Relaxed structures: C16H10HgN4S4

Hydrostatic pressure was applied to C16H10HgN4S4. The atoms and the lattice relaxed at each pressure.

C16H10HgN4S4 (C2), relaxed in HSE06+D3 (VASP):
{"group": "C2", "cell": {"a": 23.274, "b": 5.069, "c": 8.092, "beta": 108.9}, "sites": [["C", "4c", 0.0641, 0.257, 0.3501], ["C", "4c", 0.1264, 0.5586, 0.3138], ["C", "4c", 0.1316, 0.7031, 0.027], ["C", "4c", 0.1519, 0.7283, 0.2086], ["C", "4c", 0.1534, 0.8708, 0.9257], ["C", "4c", 0.1956, 0.9183, 0.2873], ["C", "4c", 0.196, 0.0626, 0.0044], ["C", "4c", 0.2173, 0.0845, 0.1853], ["H", "4c", 0.0992, 0.5499, 0.9668], ["H", "4c", 0.1376, 0.851, 0.7848], ["H", "4c", 0.2117, 0.937, 0.4282], ["H", "4c", 0.2131, 0.1938, 0.9257], ["H", "4c", 0.2487, 0.7307, 0.7523], ["Hg", "2a", 0, 0.0158, 0], ["N", "4c", 0.0817, 0.3835, 0.2332], ["N", "4c", 0.1439, 0.5732, 0.4851], ["S", "4c", 0.0087, 0.017, 0.2991], ["S", "4c", 0.1042, 0.3631, 0.556]]}

C16H10HgN4S4 (C2), relaxed in rVV10 (our DFT code):
{"group": "C2", "cell": {"a": 23.14, "b": 4.887, "c": 8.032, "beta": 108.94}, "sites": [["C", "4c", 0.0613, 0.2432, 0.359], ["C", "4c", 0.1253, 0.557, 0.3218], ["C", "4c", 0.1309, 0.7011, 0.0298], ["C", "4c", 0.1517, 0.729, 0.2144], ["C", "4c", 0.1534, 0.873, 0.9262], ["C", "4c", 0.1965, 0.9265, 0.2931], ["C", "4c", 0.1969, 0.0727, 0.005], ["C", "4c", 0.2189, 0.0966, 0.1887], ["H", "4c", 0.0979, 0.5411, 0.9694], ["H", "4c", 0.1374, 0.8506, 0.7834], ["H", "4c", 0.213, 0.9474, 0.436], ["H", "4c", 0.2144, 0.2069, 0.924], ["H", "4c", 0.246, 0.747, 0.7489], ["Hg", "2a", 0, 0.9888, 0], ["N", "4c", 0.0803, 0.3706, 0.2409], ["N", "4c", 0.1422, 0.5808, 0.496], ["S", "4c", 0.0051, 0.9896, 0.3054], ["S", "4c", 0.1007, 0.3626, 0.571]]}

C16H10HgN4S4 (C2), relaxed in r2SCAN+D3(BJ) (our DFT code):
{"group": "C2", "cell": {"a": 22.904, "b": 4.944, "c": 8.025, "beta": 108.81}, "sites": [["C", "4c", 0.0622, 0.2459, 0.3524], ["C", "4c", 0.1254, 0.5569, 0.3147], ["C", "4c", 0.1308, 0.7021, 0.0246], ["C", "4c", 0.1514, 0.7294, 0.2081], ["C", "4c", 0.1531, 0.873, 0.9219], ["C", "4c", 0.1958, 0.925, 0.2868], ["C", "4c", 0.1963, 0.0706, 0.0007], ["C", "4c", 0.218, 0.0944, 0.1833], ["H", "4c", 0.0979, 0.5444, 0.9645], ["H", "4c", 0.1372, 0.8513, 0.7801], ["H", "4c", 0.2122, 0.9449, 0.4288], ["H", "4c", 0.2137, 0.2038, 0.9206], ["H", "4c", 0.2474, 0.7442, 0.7546], ["Hg", "2a", 0, 0.992, 0], ["N", "4c", 0.0805, 0.3741, 0.2342], ["N", "4c", 0.1428, 0.5776, 0.4879], ["S", "4c", 0.0065, 0.9955, 0.3006], ["S", "4c", 0.1022, 0.3612, 0.5617]]}

C16H10HgN4S4 (C2), relaxed in r2SCAN+D4 (our DFT code):
{"group": "C2", "cell": {"a": 22.889, "b": 4.975, "c": 8.039, "beta": 108.65}, "sites": [["C", "4c", 0.0624, 0.2465, 0.3511], ["C", "4c", 0.1253, 0.5569, 0.313], ["C", "4c", 0.1306, 0.7037, 0.0237], ["C", "4c", 0.1512, 0.7294, 0.2068], ["C", "4c", 0.1529, 0.8742, 0.9215], ["C", "4c", 0.1955, 0.9239, 0.2855], ["C", "4c", 0.1961, 0.0703, 0.0004], ["C", "4c", 0.2176, 0.0931, 0.1825], ["H", "4c", 0.0978, 0.5471, 0.9635], ["H", "4c", 0.1371, 0.853, 0.78], ["H", "4c", 0.2118, 0.9426, 0.4271], ["H", "4c", 0.2135, 0.2033, 0.9207], ["H", "4c", 0.2478, 0.742, 0.7553], ["Hg", "2a", 0, 0.9948, 0], ["N", "4c", 0.0802, 0.3757, 0.2329], ["N", "4c", 0.1432, 0.575, 0.486], ["S", "4c", 0.0068, 0.9973, 0.3003], ["S", "4c", 0.103, 0.3586, 0.56]]}

C16H10HgN4S4 (C2), at 1 GPa, relaxed in HSE06+D3 (VASP):
{"group": "C2", "cell": {"a": 22.881, "b": 4.831, "c": 7.934, "beta": 109.33}, "sites": [["C", "4c", 0.0616, 0.2435, 0.3584], ["C", "4c", 0.1262, 0.5548, 0.3222], ["C", "4c", 0.1319, 0.6976, 0.0297], ["C", "4c", 0.1529, 0.7279, 0.2151], ["C", "4c", 0.1538, 0.8712, 0.9253], ["C", "4c", 0.197, 0.0739, 0.0046], ["C", "4c", 0.1974, 0.9276, 0.2946], ["C", "4c", 0.2193, 0.0994, 0.1894], ["H", "4c", 0.0991, 0.5352, 0.9693], ["H", "4c", 0.1377, 0.848, 0.7815], ["H", "4c", 0.2139, 0.9502, 0.4384], ["H", "4c", 0.214, 0.2099, 0.923], ["H", "4c", 0.246, 0.7533, 0.7481], ["Hg", "2a", 0, 0.9924, 0], ["N", "4c", 0.0807, 0.37, 0.2396], ["N", "4c", 0.1428, 0.5763, 0.4969], ["S", "4c", 0.0049, 0.9937, 0.3028], ["S", "4c", 0.1015, 0.3613, 0.5685]]}

C16H10HgN4S4 (C2), at 1 GPa, relaxed in rVV10 (our DFT code):
{"group": "C2", "cell": {"a": 22.844, "b": 4.714, "c": 7.946, "beta": 109.55}, "sites": [["C", "4c", 0.0603, 0.2331, 0.3639], ["C", "4c", 0.126, 0.5538, 0.3273], ["C", "4c", 0.1315, 0.6957, 0.0319], ["C", "4c", 0.153, 0.7283, 0.2189], ["C", "4c", 0.1536, 0.8726, 0.9261], ["C", "4c", 0.1976, 0.0813, 0.0051], ["C", "4c", 0.1986, 0.9335, 0.298], ["C", "4c", 0.2206, 0.1087, 0.1912], ["H", "4c", 0.0982, 0.528, 0.9716], ["H", "4c", 0.1372, 0.8476, 0.7816], ["H", "4c", 0.2146, 0.22, 0.922], ["H", "4c", 0.2158, 0.9574, 0.4428], ["H", "4c", 0.2438, 0.7658, 0.7464], ["Hg", "2a", 0, 0.9707, 0], ["N", "4c", 0.0803, 0.3602, 0.2448], ["N", "4c", 0.1425, 0.584, 0.5034], ["S", "4c", 0.0028, 0.9728, 0.3067], ["S", "4c", 0.0997, 0.362, 0.5784]]}

C16H10HgN4S4 (C2), at 1 GPa, relaxed in r2SCAN+D3(BJ) (our DFT code):
{"group": "C2", "cell": {"a": 22.645, "b": 4.741, "c": 7.912, "beta": 109.51}, "sites": [["C", "4c", 0.0606, 0.2353, 0.3591], ["C", "4c", 0.1257, 0.5542, 0.3224], ["C", "4c", 0.1313, 0.6965, 0.0281], ["C", "4c", 0.1526, 0.7288, 0.2146], ["C", "4c", 0.1535, 0.8722, 0.9229], ["C", "4c", 0.1973, 0.0793, 0.0022], ["C", "4c", 0.1979, 0.9327, 0.294], ["C", "4c", 0.22, 0.1068, 0.1878], ["H", "4c", 0.098, 0.5308, 0.9677], ["H", "4c", 0.1372, 0.8476, 0.7787], ["H", "4c", 0.2145, 0.2165, 0.9197], ["H", "4c", 0.2148, 0.9561, 0.4385], ["H", "4c", 0.2447, 0.7631, 0.7498], ["Hg", "2a", 0, 0.9723, 0], ["N", "4c", 0.0802, 0.3629, 0.2399], ["N", "4c", 0.1423, 0.5821, 0.498], ["S", "4c", 0.0035, 0.9773, 0.3026], ["S", "4c", 0.1001, 0.3621, 0.5718]]}

C16H10HgN4S4 (C2), at 1 GPa, relaxed in r2SCAN+D4 (our DFT code):
{"group": "C2", "cell": {"a": 22.593, "b": 4.77, "c": 7.92, "beta": 109.33}, "sites": [["C", "4c", 0.0606, 0.2356, 0.3578], ["C", "4c", 0.1255, 0.5541, 0.3207], ["C", "4c", 0.1311, 0.6978, 0.027], ["C", "4c", 0.1523, 0.7289, 0.213], ["C", "4c", 0.1535, 0.8731, 0.9224], ["C", "4c", 0.1971, 0.0794, 0.0018], ["C", "4c", 0.1974, 0.932, 0.2927], ["C", "4c", 0.2195, 0.1062, 0.1871], ["H", "4c", 0.0979, 0.533, 0.9664], ["H", "4c", 0.1373, 0.8488, 0.7785], ["H", "4c", 0.2142, 0.9545, 0.4369], ["H", "4c", 0.2144, 0.2165, 0.9199], ["H", "4c", 0.2453, 0.762, 0.7503], ["Hg", "2a", 0, 0.9739, 0], ["N", "4c", 0.0798, 0.3645, 0.2385], ["N", "4c", 0.1425, 0.5796, 0.4961], ["S", "4c", 0.0037, 0.9779, 0.3025], ["S", "4c", 0.1006, 0.3592, 0.5703]]}

C16H10HgN4S4 (C2), at 2 GPa, relaxed in HSE06+D3 (VASP):
{"group": "C2", "cell": {"a": 22.615, "b": 4.703, "c": 7.835, "beta": 109.57}, "sites": [["C", "4c", 0.0604, 0.2356, 0.3634], ["C", "4c", 0.1262, 0.5526, 0.3272], ["C", "4c", 0.1322, 0.694, 0.0313], ["C", "4c", 0.1534, 0.7279, 0.2188], ["C", "4c", 0.1542, 0.8709, 0.925], ["C", "4c", 0.1977, 0.0801, 0.0046], ["C", "4c", 0.1984, 0.9335, 0.2988], ["C", "4c", 0.2203, 0.1085, 0.1916], ["H", "4c", 0.0992, 0.5257, 0.9709], ["H", "4c", 0.138, 0.8456, 0.7795], ["H", "4c", 0.2146, 0.219, 0.9213], ["H", "4c", 0.2151, 0.9587, 0.4446], ["H", "4c", 0.2446, 0.7673, 0.7457], ["Hg", "2a", 0, 0.9796, 0], ["N", "4c", 0.0803, 0.3623, 0.2434], ["N", "4c", 0.1424, 0.5782, 0.5036], ["S", "4c", 0.0029, 0.98, 0.3045], ["S", "4c", 0.1, 0.3605, 0.5758]]}

C16H10HgN4S4 (C2), at 2 GPa, relaxed in rVV10 (our DFT code):
{"group": "C2", "cell": {"a": 22.64, "b": 4.599, "c": 7.893, "beta": 110.02}, "sites": [["C", "4c", 0.0595, 0.2261, 0.3666], ["C", "4c", 0.1263, 0.5519, 0.3307], ["C", "4c", 0.1317, 0.6918, 0.0334], ["C", "4c", 0.1537, 0.7282, 0.2217], ["C", "4c", 0.1539, 0.8718, 0.9264], ["C", "4c", 0.1981, 0.0869, 0.0054], ["C", "4c", 0.1998, 0.9388, 0.3012], ["C", "4c", 0.2217, 0.1173, 0.193], ["H", "4c", 0.0983, 0.5186, 0.973], ["H", "4c", 0.1373, 0.8447, 0.7807], ["H", "4c", 0.2149, 0.2282, 0.921], ["H", "4c", 0.2173, 0.9653, 0.4473], ["H", "4c", 0.2425, 0.7794, 0.7445], ["Hg", "2a", 0, 0.9587, 0], ["N", "4c", 0.0801, 0.3531, 0.247], ["N", "4c", 0.1425, 0.5861, 0.5078], ["S", "4c", 0.0011, 0.9615, 0.3069], ["S", "4c", 0.0989, 0.3611, 0.5826]]}

C16H10HgN4S4 (C2), at 2 GPa, relaxed in r2SCAN+D3(BJ) (our DFT code):
{"group": "C2", "cell": {"a": 22.418, "b": 4.629, "c": 7.834, "beta": 109.9}, "sites": [["C", "4c", 0.0599, 0.228, 0.3631], ["C", "4c", 0.1261, 0.5519, 0.3266], ["C", "4c", 0.1317, 0.6922, 0.0292], ["C", "4c", 0.1534, 0.7285, 0.2177], ["C", "4c", 0.1539, 0.8711, 0.9224], ["C", "4c", 0.1977, 0.0854, 0.0018], ["C", "4c", 0.1991, 0.9383, 0.2977], ["C", "4c", 0.221, 0.1157, 0.1896], ["H", "4c", 0.0984, 0.5209, 0.9688], ["H", "4c", 0.1374, 0.8441, 0.7768], ["H", "4c", 0.2146, 0.2252, 0.9178], ["H", "4c", 0.2162, 0.9646, 0.4438], ["H", "4c", 0.2436, 0.7774, 0.748], ["Hg", "2a", 0, 0.9605, 0], ["N", "4c", 0.0801, 0.3557, 0.2429], ["N", "4c", 0.1424, 0.584, 0.5036], ["S", "4c", 0.0018, 0.9654, 0.3038], ["S", "4c", 0.0994, 0.3613, 0.5779]]}

C16H10HgN4S4 (C2), at 2 GPa, relaxed in r2SCAN+D4 (our DFT code):
{"group": "C2", "cell": {"a": 22.366, "b": 4.648, "c": 7.847, "beta": 109.8}, "sites": [["C", "4c", 0.0597, 0.2283, 0.3618], ["C", "4c", 0.1258, 0.5522, 0.3253], ["C", "4c", 0.1315, 0.6931, 0.0288], ["C", "4c", 0.153, 0.7288, 0.2167], ["C", "4c", 0.1538, 0.8716, 0.9224], ["C", "4c", 0.1976, 0.0852, 0.0019], ["C", "4c", 0.1987, 0.938, 0.2967], ["C", "4c", 0.2206, 0.1155, 0.1891], ["H", "4c", 0.0982, 0.5223, 0.9682], ["H", "4c", 0.1375, 0.8448, 0.7771], ["H", "4c", 0.2146, 0.225, 0.9183], ["H", "4c", 0.2157, 0.9637, 0.4424], ["H", "4c", 0.244, 0.7768, 0.7483], ["Hg", "2a", 0, 0.9607, 0], ["N", "4c", 0.0797, 0.3569, 0.2418], ["N", "4c", 0.1423, 0.5829, 0.5022], ["S", "4c", 0.0019, 0.9656, 0.3037], ["S", "4c", 0.0995, 0.3592, 0.5764]]}

C16H10HgN4S4 (C2), at 3 GPa, relaxed in HSE06+D3 (VASP):
{"group": "C2", "cell": {"a": 22.378, "b": 4.602, "c": 7.777, "beta": 109.97}, "sites": [["C", "4c", 0.0596, 0.2286, 0.3662], ["C", "4c", 0.1263, 0.5511, 0.3303], ["C", "4c", 0.1324, 0.6903, 0.032], ["C", "4c", 0.1539, 0.7279, 0.2212], ["C", "4c", 0.1544, 0.8703, 0.9246], ["C", "4c", 0.1982, 0.0853, 0.0046], ["C", "4c", 0.1993, 0.9388, 0.3017], ["C", "4c", 0.2213, 0.1167, 0.1932], ["H", "4c", 0.0991, 0.5173, 0.9714], ["H", "4c", 0.1381, 0.8434, 0.7779], ["H", "4c", 0.2151, 0.2265, 0.9202], ["H", "4c", 0.2162, 0.9663, 0.4487], ["H", "4c", 0.2434, 0.7799, 0.7438], ["Hg", "2a", 0, 0.9684, 0], ["N", "4c", 0.0799, 0.3556, 0.2455], ["N", "4c", 0.1422, 0.5805, 0.508], ["S", "4c", 0.0014, 0.9675, 0.3055], ["S", "4c", 0.099, 0.3598, 0.5801]]}

C16H10HgN4S4 (C2), at 3 GPa, relaxed in rVV10 (our DFT code):
{"group": "C2", "cell": {"a": 22.521, "b": 4.506, "c": 7.849, "beta": 110.36}, "sites": [["C", "4c", 0.059, 0.7796, 0.749], ["C", "4c", 0.1265, 0.4495, 0.9194], ["C", "4c", 0.132, 0.311, 0.2293], ["C", "4c", 0.1542, 0.1292, 0.3817], ["C", "4c", 0.1542, 0.272, 0.0841], ["C", "4c", 0.1985, 0.9088, 0.3915], ["C", "4c", 0.2007, 0.0566, 0.0973], ["C", "4c", 0.2226, 0.8761, 0.2506], ["H", "4c", 0.0984, 0.4886, 0.2224], ["H", "4c", 0.1375, 0.1581, 0.4949], ["H", "4c", 0.2152, 0.7659, 0.5103], ["H", "4c", 0.2183, 0.0277, 0.9854], ["H", "4c", 0.2415, 0.21, 0.7398], ["Hg", "2a", 0, 0.0511, 0], ["N", "4c", 0.08, 0.6525, 0.911], ["N", "4c", 0.1425, 0.4117, 0.7734], ["S", "4c", 0.0002, 0.0474, 0.3075], ["S", "4c", 0.0983, 0.6395, 0.6104]]}

C16H10HgN4S4 (C2), at 3 GPa, relaxed in r2SCAN+D3(BJ) (our DFT code):
{"group": "C2", "cell": {"a": 22.233, "b": 4.539, "c": 7.787, "beta": 110.23}, "sites": [["C", "4c", 0.0591, 0.2221, 0.3654], ["C", "4c", 0.1262, 0.5504, 0.3293], ["C", "4c", 0.132, 0.6891, 0.0306], ["C", "4c", 0.154, 0.7282, 0.2201], ["C", "4c", 0.1542, 0.8704, 0.9227], ["C", "4c", 0.1982, 0.09, 0.0023], ["C", "4c", 0.2, 0.943, 0.3005], ["C", "4c", 0.2218, 0.1231, 0.1912], ["H", "4c", 0.0985, 0.5133, 0.9703], ["H", "4c", 0.1377, 0.8417, 0.7762], ["H", "4c", 0.215, 0.232, 0.9171], ["H", "4c", 0.2173, 0.9715, 0.4476], ["H", "4c", 0.2426, 0.7891, 0.7464], ["Hg", "2a", 0, 0.9506, 0], ["N", "4c", 0.0799, 0.3497, 0.2448], ["N", "4c", 0.1423, 0.5857, 0.5073], ["S", "4c", 0.0004, 0.9558, 0.3043], ["S", "4c", 0.0987, 0.3599, 0.5814]]}

C16H10HgN4S4 (C2), at 3 GPa, relaxed in r2SCAN+D4 (our DFT code):
{"group": "C2", "cell": {"a": 22.194, "b": 4.559, "c": 7.792, "beta": 110.14}, "sites": [["C", "4c", 0.0591, 0.2224, 0.3647], ["C", "4c", 0.126, 0.5507, 0.3285], ["C", "4c", 0.1319, 0.6902, 0.0302], ["C", "4c", 0.1537, 0.7287, 0.2195], ["C", "4c", 0.1542, 0.871, 0.9229], ["C", "4c", 0.1981, 0.0898, 0.0026], ["C", "4c", 0.1997, 0.9425, 0.3001], ["C", "4c", 0.2216, 0.1225, 0.1913], ["H", "4c", 0.0984, 0.515, 0.9697], ["H", "4c", 0.1379, 0.8424, 0.7765], ["H", "4c", 0.215, 0.2316, 0.9178], ["H", "4c", 0.2169, 0.9702, 0.447], ["H", "4c", 0.2429, 0.7878, 0.7461], ["Hg", "2a", 0, 0.9502, 0], ["N", "4c", 0.0796, 0.351, 0.2441], ["N", "4c", 0.1423, 0.5845, 0.5064], ["S", "4c", 0.0005, 0.9561, 0.3044], ["S", "4c", 0.0988, 0.3587, 0.5807]]}
